Relaxed structures: ScGaAl2N4

Hydrostatic pressure was applied to ScGaAl2N4. The atoms and the lattice relaxed at each pressure.

ScGaAl2N4 (P4mm), relaxed in r2SCAN (VASP):
{"group": "P4mm", "cell": {"a": 3.008, "c": 8.365}, "sites": [["Al", "1a", 0, 0, 0.0038], ["Al", "1b", 0.5, 0.5, 0.2403], ["Ga", "1b", 0.5, 0.5, 0.762], ["N", "1a", 0, 0, 0.2357], ["N", "1a", 0, 0, 0.7661], ["N", "1b", 0.5, 0.5, 0.0048], ["N", "1b", 0.5, 0.5, 0.4897], ["Sc", "1a", 0, 0, 0.4976]]}

ScGaAl2N4 (P4mm), relaxed in MS0 (VASP):
{"group": "P4mm", "cell": {"a": 3.013, "c": 8.358}, "sites": [["Al", "1a", 0, 0, 0.0035], ["Al", "1b", 0.5, 0.5, 0.2401], ["Ga", "1b", 0.5, 0.5, 0.7643], ["N", "1a", 0, 0, 0.2345], ["N", "1a", 0, 0, 0.7663], ["N", "1b", 0.5, 0.5, 0.0045], ["N", "1b", 0.5, 0.5, 0.4885], ["Sc", "1a", 0, 0, 0.4981]]}

ScGaAl2N4 (P4mm), at 2 GPa, relaxed in r2SCAN (VASP):
{"group": "P4mm", "cell": {"a": 2.999, "c": 8.343}, "sites": [["Al", "1a", 0, 0, 0.0038], ["Al", "1b", 0.5, 0.5, 0.2404], ["Ga", "1b", 0.5, 0.5, 0.7616], ["N", "1a", 0, 0, 0.2358], ["N", "1a", 0, 0, 0.7659], ["N", "1b", 0.5, 0.5, 0.0048], ["N", "1b", 0.5, 0.5, 0.4899], ["Sc", "1a", 0, 0, 0.4978]]}

ScGaAl2N4 (P4mm), at 2 GPa, relaxed in PBEsol (VASP):
{"group": "P4mm", "cell": {"a": 2.994, "c": 8.335}, "sites": [["Al", "1a", 0, 0, 0.0034], ["Al", "1b", 0.5, 0.5, 0.2416], ["Ga", "1b", 0.5, 0.5, 0.7602], ["N", "1a", 0, 0, 0.2369], ["N", "1a", 0, 0, 0.7648], ["N", "1b", 0.5, 0.5, 0.0044], ["N", "1b", 0.5, 0.5, 0.4905], ["Sc", "1a", 0, 0, 0.4982]]}

ScGaAl2N4 (P4mm), at 2 GPa, relaxed in MS0 (VASP):
{"group": "P4mm", "cell": {"a": 3.005, "c": 8.338}, "sites": [["Al", "1a", 0, 0, 0.0035], ["Al", "1b", 0.5, 0.5, 0.2402], ["Ga", "1b", 0.5, 0.5, 0.7643], ["N", "1a", 0, 0, 0.2345], ["N", "1a", 0, 0, 0.7662], ["N", "1b", 0.5, 0.5, 0.0044], ["N", "1b", 0.5, 0.5, 0.4886], ["Sc", "1a", 0, 0, 0.4983]]}

ScGaAl2N4 (P4mm), at 4 GPa, relaxed in r2SCAN (VASP):
{"group": "P4mm", "cell": {"a": 2.991, "c": 8.322}, "sites": [["Al", "1a", 0, 0, 0.0037], ["Al", "1b", 0.5, 0.5, 0.2405], ["Ga", "1b", 0.5, 0.5, 0.7613], ["N", "1a", 0, 0, 0.236], ["N", "1a", 0, 0, 0.7658], ["N", "1b", 0.5, 0.5, 0.0047], ["N", "1b", 0.5, 0.5, 0.49], ["Sc", "1a", 0, 0, 0.4979]]}

ScGaAl2N4 (P4mm), at 4 GPa, relaxed in PBEsol (VASP):
{"group": "P4mm", "cell": {"a": 2.985, "c": 8.313}, "sites": [["Al", "1a", 0, 0, 0.0034], ["Al", "1b", 0.5, 0.5, 0.2417], ["Ga", "1b", 0.5, 0.5, 0.7598], ["N", "1a", 0, 0, 0.2371], ["N", "1a", 0, 0, 0.7647], ["N", "1b", 0.5, 0.5, 0.0043], ["N", "1b", 0.5, 0.5, 0.4907], ["Sc", "1a", 0, 0, 0.4983]]}

ScGaAl2N4 (P4mm), at 4 GPa, relaxed in MS0 (VASP):
{"group": "P4mm", "cell": {"a": 2.997, "c": 8.318}, "sites": [["Al", "1a", 0, 0, 0.0034], ["Al", "1b", 0.5, 0.5, 0.2403], ["Ga", "1b", 0.5, 0.5, 0.7643], ["N", "1a", 0, 0, 0.2346], ["N", "1a", 0, 0, 0.766], ["N", "1b", 0.5, 0.5, 0.0043], ["N", "1b", 0.5, 0.5, 0.4887], ["Sc", "1a", 0, 0, 0.4984]]}

ScGaAl2N4 (P4mm), at 6 GPa, relaxed in r2SCAN (VASP):
{"group": "P4mm", "cell": {"a": 2.983, "c": 8.303}, "sites": [["Al", "1a", 0, 0, 0.0036], ["Al", "1b", 0.5, 0.5, 0.2408], ["Ga", "1b", 0.5, 0.5, 0.761], ["N", "1a", 0, 0, 0.2361], ["N", "1a", 0, 0, 0.7656], ["N", "1b", 0.5, 0.5, 0.0047], ["N", "1b", 0.5, 0.5, 0.4902], ["Sc", "1a", 0, 0, 0.498]]}

ScGaAl2N4 (P4mm), at 6 GPa, relaxed in PBEsol (VASP):
{"group": "P4mm", "cell": {"a": 2.977, "c": 8.292}, "sites": [["Al", "1a", 0, 0, 0.0033], ["Al", "1b", 0.5, 0.5, 0.2418], ["Ga", "1b", 0.5, 0.5, 0.7596], ["N", "1a", 0, 0, 0.2372], ["N", "1a", 0, 0, 0.7646], ["N", "1b", 0.5, 0.5, 0.0043], ["N", "1b", 0.5, 0.5, 0.4908], ["Sc", "1a", 0, 0, 0.4984]]}

ScGaAl2N4 (P4mm), at 6 GPa, relaxed in MS0 (VASP):
{"group": "P4mm", "cell": {"a": 2.989, "c": 8.297}, "sites": [["Al", "1a", 0, 0, 0.0033], ["Al", "1b", 0.5, 0.5, 0.2404], ["Ga", "1b", 0.5, 0.5, 0.764], ["N", "1a", 0, 0, 0.2347], ["N", "1a", 0, 0, 0.7659], ["N", "1b", 0.5, 0.5, 0.0043], ["N", "1b", 0.5, 0.5, 0.4888], ["Sc", "1a", 0, 0, 0.4985]]}
